Relaxed structures: Hf2CSn

In Hf2CSn, one C atom in 8 was replaced by B or O. All runs used one cell of 32 atoms, in which the atoms and the lattice relaxed.

B substituting for C in Hf2CSn (P63/mmc), 1 in 8, relaxed in PBEsol (VASP):
{"group": "P-3m1", "cell": {"a": 6.635, "c": 14.342}, "sites": [["B", "1a", 0, 0, 0], ["C", "1b", 0, 0, 0.5], ["C", "3e", 0, 0.5, 0], ["C", "3f", 0, 0.5, 0.5], ["Hf", "2d", "1/3", "2/3", 0.584], ["Hf", "2d", "1/3", "2/3", 0.9155], ["Hf", "6i", 0.1664, 0.3329, 0.4157], ["Hf", "6i", 0.1691, 0.3382, 0.0858], ["Sn", "2d", "1/3", "2/3", 0.2516], ["Sn", "6i", 0.167, 0.334, 0.7497]]}

O substituting for C in Hf2CSn (P63/mmc), 1 in 8, relaxed in r2SCAN (VASP):
{"group": "P-3m1", "cell": {"a": 6.62, "c": 14.44}, "sites": [["C", "1b", 0, 0, 0.5], ["C", "3e", 0, 0.5, 0], ["C", "3f", 0, 0.5, 0.5], ["Hf", "2d", "1/3", "2/3", 0.5854], ["Hf", "2d", "1/3", "2/3", 0.9135], ["Hf", "6i", 0.1666, 0.3332, 0.4148], ["Hf", "6i", 0.1702, 0.3404, 0.0863], ["O", "1a", 0, 0, 0], ["Sn", "2d", "1/3", "2/3", 0.2504], ["Sn", "6i", 0.1663, 0.3325, 0.7501]]}

O substituting for C in Hf2CSn (P63/mmc), 1 in 8, relaxed in PBEsol (VASP):
{"group": "P-3m1", "cell": {"a": 6.562, "c": 14.415}, "sites": [["C", "1b", 0, 0, 0.5], ["C", "3e", 0, 0.5, 0], ["C", "3f", 0, 0.5, 0.5], ["Hf", "2d", "1/3", "2/3", 0.5853], ["Hf", "2d", "1/3", "2/3", 0.9133], ["Hf", "6i", 0.1666, 0.3332, 0.4148], ["Hf", "6i", 0.1696, 0.3392, 0.0865], ["O", "1a", 0, 0, 0], ["Sn", "2d", "1/3", "2/3", 0.2503], ["Sn", "6i", 0.1664, 0.3328, 0.7499]]}
